Relaxed structures: TlBiS2

In TlBiS2, every Tl atom was replaced by Rb or Cs. Each began in the structure of TlBiS2, and the atoms and the lattice relaxed within its symmetry.

TlBiS2 (R3m), relaxed in r2SCAN (VASP):
{"group": "R3m", "cell": {"a": 4.081, "c": 22.956}, "sites": [["Bi", "3a", 0, 0, 0.1732], ["S", "3a", 0, 0, 0.5786], ["S", "3a", 0, 0, 0.7732], ["Tl", "3a", 0, 0, 0.9999]]}

TlBiS2 (R3m), relaxed in vdW-DF2 (VASP):
{"group": "R3m", "cell": {"a": 4.232, "c": 23.664}, "sites": [["Bi", "3a", 0, 0, 0.1732], ["S", "3a", 0, 0, 0.5779], ["S", "3a", 0, 0, 0.7733], ["Tl", "3a", 0, 0, 0.0005]]}

TlBiS2 (R3m), relaxed in SCAN (VASP):
{"group": "R3m", "cell": {"a": 4.073, "c": 22.936}, "sites": [["Bi", "3a", 0, 0, 0.1731], ["S", "3a", 0, 0, 0.5796], ["S", "3a", 0, 0, 0.7737], ["Tl", "3a", 0, 0, 0.9984]]}

RbBiS2 (R3m), relaxed in r2SCAN (VASP):
{"group": "R3m", "cell": {"a": 4.138, "c": 23.447}, "sites": [["Bi", "3a", 0, 0, 0.1734], ["Rb", "3a", 0, 0, 0.0049], ["S", "3a", 0, 0, 0.5736], ["S", "3a", 0, 0, 0.773]]}

RbBiS2 (R3m), relaxed in vdW-DF2 (VASP):
{"group": "R3m", "cell": {"a": 4.264, "c": 23.833}, "sites": [["Bi", "3a", 0, 0, 0.8265], ["Rb", "3a", 0, 0, 0.9955], ["S", "3a", 0, 0, 0.2281], ["S", "3a", 0, 0, 0.4251]]}

RbBiS2 (R3m), relaxed in SCAN (VASP):
{"group": "R3m", "cell": {"a": 4.132, "c": 23.383}, "sites": [["Bi", "3a", 0, 0, 0.8266], ["Rb", "3a", 0, 0, 0.995], ["S", "3a", 0, 0, 0.2273], ["S", "3a", 0, 0, 0.4262]]}

CsBiS2 (R3m), relaxed in vdW-DF2 (VASP):
{"group": "R3m", "cell": {"a": 4.31, "c": 24.924}, "sites": [["Bi", "3a", 0, 0, 0.1735], ["Cs", "3a", 0, 0, 0.0047], ["S", "3a", 0, 0, 0.571], ["S", "3a", 0, 0, 0.7757]]}

CsBiS2 (R3m), relaxed in SCAN (VASP):
{"group": "R3m", "cell": {"a": 4.167, "c": 24.431}, "sites": [["Bi", "3a", 0, 0, 0.8267], ["Cs", "3a", 0, 0, 0.9949], ["S", "3a", 0, 0, 0.2237], ["S", "3a", 0, 0, 0.4298]]}

CsBiS2 (R3m), held on the lattice of TlBiS2, relaxed in r2SCAN (VASP):
{"group": "R3m", "cell": {"a": 4.081, "c": 22.97}, "sites": [["Bi", "3a", 0, 0, 0.1734], ["Cs", "3a", 0, 0, 0.0052], ["S", "3a", 0, 0, 0.5724], ["S", "3a", 0, 0, 0.774]]}

CsBiS2 (R3m), held on the lattice of TlBiS2, relaxed in PBEsol (VASP):
{"group": "R3m", "cell": {"a": 4.036, "c": 22.468}, "sites": [["Bi", "3a", 0, 0, 0.1734], ["Cs", "3a", 0, 0, 0.0052], ["S", "3a", 0, 0, 0.5736], ["S", "3a", 0, 0, 0.7727]]}

CsBiS2 (R3m), held on the lattice of TlBiS2, relaxed in vdW-DF2 (VASP):
{"group": "R3m", "cell": {"a": 4.232, "c": 23.663}, "sites": [["Bi", "3a", 0, 0, 0.1736], ["Cs", "3a", 0, 0, 0.0048], ["S", "3a", 0, 0, 0.5728], ["S", "3a", 0, 0, 0.7737]]}

CsBiS2 (R3m), held on the lattice of TlBiS2, relaxed in SCAN (VASP):
{"group": "R3m", "cell": {"a": 4.073, "c": 22.935}, "sites": [["Bi", "3a", 0, 0, 0.8266], ["Cs", "3a", 0, 0, 0.9949], ["S", "3a", 0, 0, 0.2262], ["S", "3a", 0, 0, 0.4273]]}
